Relaxed structures: Ag4AsF

In Ag4AsF, every F atom was replaced by H, Cl or Br. Each began in the structure of Ag4AsF, and the atoms and the lattice relaxed within its symmetry.

Ag4AsH (R-3m), held on the lattice of Ag4AsF, relaxed in PBEsol (VASP):
{"group": "R-3m", "cell": {"a": 4.753, "c": 15.286}, "sites": [["Ag", "6c", 0, 0, 0.1169], ["Ag", "6c", 0, 0, 0.3088], ["As", "3b", 0, 0, 0.5], ["H", "3a", 0, 0, 0]]}
